Relaxed structures: Sr2Pd4AuGa3

One point defect at a time was put into Sr2Pd4AuGa3: Sr vacancy; Pd vacancy (site 1 of 3); Au interstitial. The perfect cell has 30 atoms. Its lattice was held, and the atoms relaxed.

Sr2Pd4AuGa3 (P-4m2), relaxed in PBEsol:
{"group": "P-4m2", "cell": {"a": 4.331, "c": 10.533}, "sites": [["Au", "1c", 0.5, 0.5, 0.5], ["Ga", "1d", 0, 0, 0.5], ["Ga", "2g", 0, 0.5, 0.1199], ["Pd", "1a", 0, 0, 0], ["Pd", "1b", 0.5, 0.5, 0], ["Pd", "2g", 0, 0.5, 0.3529], ["Sr", "2g", 0, 0.5, 0.747]]}

A neutral Sr vacancy in Sr2Pd4AuGa3 (P-4m2), 30-atom cell, relaxed in r2SCAN:
29
Lattice="4.3833 4.3833 0 -8.7666 4.3833 0 0 0 10.5361" pbc="T T T"
Pd -2.198 2.165 0.049
Pd 2.198 2.218 0.049
Pd 0.032 4.392 0.033
Pd 4.351 4.374 0.033
Pd -2.192 6.575 0.046
Pd -4.383 4.383 0.07
Ga -2.153 4.346 1.263
Ga -6.614 4.42 1.263
Ga 2.192 4.383 1.326
Sr 0.017 6.521 2.729
Sr -4.4 6.629 2.729
Pd -6.508 4.356 3.705
Pd -2.258 4.411 3.705
Pd 2.192 4.383 3.759
Ga 0.011 0.604 4.794
Ga -0.011 3.779 4.794
Ga -4.383 4.383 5.244
Au -2.195 2.24 5.303
Au -6.571 6.527 5.303
Au -2.192 6.575 5.326
Pd 0 2.192 6.913
Pd -4.372 2.318 6.864
Pd -4.394 6.449 6.864
Sr 2.192 4.383 7.778
Sr -6.606 4.369 7.897
Sr -2.16 4.398 7.897
Ga -4.369 2.2 9.329
Ga -4.397 6.567 9.329
Ga 0 2.192 9.371

A neutral Sr vacancy in Sr2Pd4AuGa3 (P-4m2), 30-atom cell, relaxed in PBEsol:
29
Lattice="4.3307 4.3307 0 -8.6614 4.3307 0 0 0 10.5334" pbc="T T T"
Pd -2.215 2.127 0.024
Pd 0.032 4.377 0.028
Pd -6.447 6.534 0.024
Pd -2.165 6.496 -0.001
Pd -4.363 8.615 0.028
Ga -2.137 4.292 1.256
Ga -6.524 4.369 1.256
Ga 2.165 4.331 1.373
Sr -4.347 6.528 2.7
Sr 0.017 6.464 2.7
Pd -6.437 4.317 3.691
Pd -2.225 4.344 3.691
Pd 2.165 4.331 3.803
Ga 0.023 0.226 5.15
Ga -0.023 4.105 5.15
Au 2.031 2.117 5.255
Au -2.031 2.214 5.255
Ga -4.331 4.331 5.262
Au -2.165 6.496 5.262
Pd 0.057 6.445 6.725
Pd -4.387 6.547 6.725
Pd 0 2.165 6.985
Sr 2.165 4.331 7.842
Sr -6.489 4.32 7.864
Sr -2.172 4.341 7.864
Ga -4.324 6.494 9.209
Ga -0.007 6.498 9.209
Ga 0 2.165 9.412
Pd -4.331 4.331 10.525

A neutral Pd vacancy (site 1 of 3) in Sr2Pd4AuGa3 (P-4m2), 30-atom cell, relaxed in r2SCAN:
{"group": "C222", "cell": {"a": 6.199, "b": 18.597, "c": 10.536}, "sites": [["Au", "2c", 0, 0.5, 0.5], ["Au", "4h", 0, 0.1536, 0.5], ["Ga", "2d", 0, 0, 0.5], ["Ga", "4h", 0, 0.3453, 0.5], ["Ga", "4k", 0.25, 0.25, 0.1342], ["Ga", "8l", 0.2322, 0.0831, 0.9009], ["Pd", "2b", 0, 0.5, 0], ["Pd", "4g", 0, 0.1768, 0], ["Pd", "4g", 0, 0.3314, 0], ["Pd", "4k", 0.25, 0.25, 0.3728], ["Pd", "8l", 0.2471, 0.0785, 0.6644], ["Sr", "4k", 0.25, 0.25, 0.7352], ["Sr", "8l", 0.2447, 0.4177, 0.2444]]}

A neutral Pd vacancy (site 1 of 3) in Sr2Pd4AuGa3 (P-4m2), 30-atom cell, relaxed in PBEsol:
{"group": "C222", "cell": {"a": 6.125, "b": 18.374, "c": 10.533}, "sites": [["Au", "2c", 0, 0.5, 0.5], ["Au", "4h", 0, 0.1526, 0.5], ["Ga", "2d", 0, 0, 0.5], ["Ga", "4h", 0, 0.3456, 0.5], ["Ga", "4k", 0.25, 0.25, 0.1375], ["Ga", "8l", 0.2249, 0.0817, 0.9021], ["Pd", "2b", 0, 0.5, 0], ["Pd", "4g", 0, 0.1786, 0], ["Pd", "4g", 0, 0.3326, 0], ["Pd", "4k", 0.25, 0.25, 0.3747], ["Pd", "8l", 0.2462, 0.0781, 0.6658], ["Sr", "4k", 0.25, 0.25, 0.7353], ["Sr", "8l", 0.2419, 0.4176, 0.2445]]}
